Relaxed structures: Ta5V2C6Si

Biaxial strain was applied to Ta5V2C6Si in the (0001) plane. Positive strain is tensile. Indices refer to the conventional cell of the ordered crystal (R3m). The atoms and the rest of the lattice relaxed, so that the only stress is the imposed one.

Ta5V2C6Si (R3m), unstable to distortion according to a learned potential, relaxed in PBEsol:
{"group": "R3m", "cell": {"a": 3.089, "c": 56.989}, "sites": [["C", "3a", 0, 0, 0.0763], ["C", "3a", 0, 0, 0.2126], ["C", "3a", 0, 0, 0.3639], ["C", "3a", 0, 0, 0.5009], ["C", "3a", 0, 0, 0.7885], ["C", "3a", 0, 0, 0.9205], ["Si", "3a", 0, 0, 0.6387], ["Ta", "3a", 0, 0, 0.0098], ["Ta", "3a", 0, 0, 0.1441], ["Ta", "3a", 0, 0, 0.4329], ["Ta", "3a", 0, 0, 0.7199], ["Ta", "3a", 0, 0, 0.8571], ["V", "3a", 0, 0, 0.2693], ["V", "3a", 0, 0, 0.5655]]}

Ta5V2C6Si (R3m), +1% biaxial strain in the (0001) plane, relaxed in r2SCAN:
{"group": "R3m", "cell": {"a": 3.138, "c": 56.884}, "sites": [["C", "3a", 0, 0, 0.0763], ["C", "3a", 0, 0, 0.2123], ["C", "3a", 0, 0, 0.3639], ["C", "3a", 0, 0, 0.5008], ["C", "3a", 0, 0, 0.7884], ["C", "3a", 0, 0, 0.9209], ["Si", "3a", 0, 0, 0.639], ["Ta", "3a", 0, 0, 0.01], ["Ta", "3a", 0, 0, 0.1439], ["Ta", "3a", 0, 0, 0.4329], ["Ta", "3a", 0, 0, 0.7198], ["Ta", "3a", 0, 0, 0.8572], ["V", "3a", 0, 0, 0.2692], ["V", "3a", 0, 0, 0.5653]]}

Ta5V2C6Si (R3m), +1% biaxial strain in the (0001) plane, relaxed in PBEsol:
{"group": "R3m", "cell": {"a": 3.12, "c": 56.544}, "sites": [["C", "3a", 0, 0, 0.0763], ["C", "3a", 0, 0, 0.2126], ["C", "3a", 0, 0, 0.3638], ["C", "3a", 0, 0, 0.5009], ["C", "3a", 0, 0, 0.7885], ["C", "3a", 0, 0, 0.9206], ["Si", "3a", 0, 0, 0.6387], ["Ta", "3a", 0, 0, 0.0098], ["Ta", "3a", 0, 0, 0.1441], ["Ta", "3a", 0, 0, 0.4329], ["Ta", "3a", 0, 0, 0.7198], ["Ta", "3a", 0, 0, 0.8572], ["V", "3a", 0, 0, 0.2693], ["V", "3a", 0, 0, 0.5655]]}

Ta5V2C6Si (R3m), +2% biaxial strain in the (0001) plane, relaxed in r2SCAN:
{"group": "R3m", "cell": {"a": 3.169, "c": 56.442}, "sites": [["C", "3a", 0, 0, 0.0762], ["C", "3a", 0, 0, 0.2123], ["C", "3a", 0, 0, 0.3637], ["C", "3a", 0, 0, 0.5008], ["C", "3a", 0, 0, 0.7884], ["C", "3a", 0, 0, 0.921], ["Si", "3a", 0, 0, 0.6391], ["Ta", "3a", 0, 0, 0.0099], ["Ta", "3a", 0, 0, 0.1439], ["Ta", "3a", 0, 0, 0.4329], ["Ta", "3a", 0, 0, 0.7197], ["Ta", "3a", 0, 0, 0.8573], ["V", "3a", 0, 0, 0.2692], ["V", "3a", 0, 0, 0.5655]]}

Ta5V2C6Si (R3m), +2% biaxial strain in the (0001) plane, relaxed in PBEsol:
{"group": "R3m", "cell": {"a": 3.151, "c": 56.08}, "sites": [["C", "3a", 0, 0, 0.0762], ["C", "3a", 0, 0, 0.2126], ["C", "3a", 0, 0, 0.3636], ["C", "3a", 0, 0, 0.5009], ["C", "3a", 0, 0, 0.7885], ["C", "3a", 0, 0, 0.9208], ["Si", "3a", 0, 0, 0.6387], ["Ta", "3a", 0, 0, 0.0098], ["Ta", "3a", 0, 0, 0.1441], ["Ta", "3a", 0, 0, 0.4329], ["Ta", "3a", 0, 0, 0.7197], ["Ta", "3a", 0, 0, 0.8574], ["V", "3a", 0, 0, 0.2693], ["V", "3a", 0, 0, 0.5656]]}

Ta5V2C6Si (R3m), +3% biaxial strain in the (0001) plane, relaxed in r2SCAN:
{"group": "R3m", "cell": {"a": 3.2, "c": 55.943}, "sites": [["C", "3a", 0, 0, 0.0787], ["C", "3a", 0, 0, 0.2116], ["C", "3a", 0, 0, 0.4992], ["C", "3a", 0, 0, 0.6365], ["C", "3a", 0, 0, 0.7876], ["C", "3a", 0, 0, 0.9239], ["Si", "3a", 0, 0, 0.361], ["Ta", "3a", 0, 0, 0.1424], ["Ta", "3a", 0, 0, 0.2805], ["Ta", "3a", 0, 0, 0.5672], ["Ta", "3a", 0, 0, 0.856], ["Ta", "3a", 0, 0, 0.9903], ["V", "3a", 0, 0, 0.4342], ["V", "3a", 0, 0, 0.7307]]}

Ta5V2C6Si (R3m), +3% biaxial strain in the (0001) plane, relaxed in PBEsol:
{"group": "R3m", "cell": {"a": 3.182, "c": 55.564}, "sites": [["C", "3a", 0, 0, 0.0789], ["C", "3a", 0, 0, 0.2116], ["C", "3a", 0, 0, 0.499], ["C", "3a", 0, 0, 0.6366], ["C", "3a", 0, 0, 0.7873], ["C", "3a", 0, 0, 0.9239], ["Si", "3a", 0, 0, 0.3614], ["Ta", "3a", 0, 0, 0.1424], ["Ta", "3a", 0, 0, 0.2805], ["Ta", "3a", 0, 0, 0.5672], ["Ta", "3a", 0, 0, 0.8559], ["Ta", "3a", 0, 0, 0.9905], ["V", "3a", 0, 0, 0.4341], ["V", "3a", 0, 0, 0.7306]]}

Ta5V2C6Si (R3m), +3% biaxial strain in the (0001) plane, other dimensions held, relaxed in r2SCAN:
{"group": "R3m", "cell": {"a": 3.2, "c": 57.308}, "sites": [["C", "3a", 0, 0, 0.0794], ["C", "3a", 0, 0, 0.2115], ["C", "3a", 0, 0, 0.4995], ["C", "3a", 0, 0, 0.6356], ["C", "3a", 0, 0, 0.7883], ["C", "3a", 0, 0, 0.9234], ["Si", "3a", 0, 0, 0.3603], ["Ta", "3a", 0, 0, 0.143], ["Ta", "3a", 0, 0, 0.2798], ["Ta", "3a", 0, 0, 0.5669], ["Ta", "3a", 0, 0, 0.8562], ["Ta", "3a", 0, 0, 0.9892], ["V", "3a", 0, 0, 0.4352], ["V", "3a", 0, 0, 0.7316]]}

Ta5V2C6Si (R3m), +3% biaxial strain in the (0001) plane, other dimensions held, relaxed in PBEsol:
{"group": "R3m", "cell": {"a": 3.182, "c": 56.989}, "sites": [["C", "3a", 0, 0, 0.0797], ["C", "3a", 0, 0, 0.2115], ["C", "3a", 0, 0, 0.4994], ["C", "3a", 0, 0, 0.6357], ["C", "3a", 0, 0, 0.788], ["C", "3a", 0, 0, 0.9234], ["Si", "3a", 0, 0, 0.3608], ["Ta", "3a", 0, 0, 0.143], ["Ta", "3a", 0, 0, 0.2797], ["Ta", "3a", 0, 0, 0.5669], ["Ta", "3a", 0, 0, 0.8561], ["Ta", "3a", 0, 0, 0.9893], ["V", "3a", 0, 0, 0.4351], ["V", "3a", 0, 0, 0.7316]]}
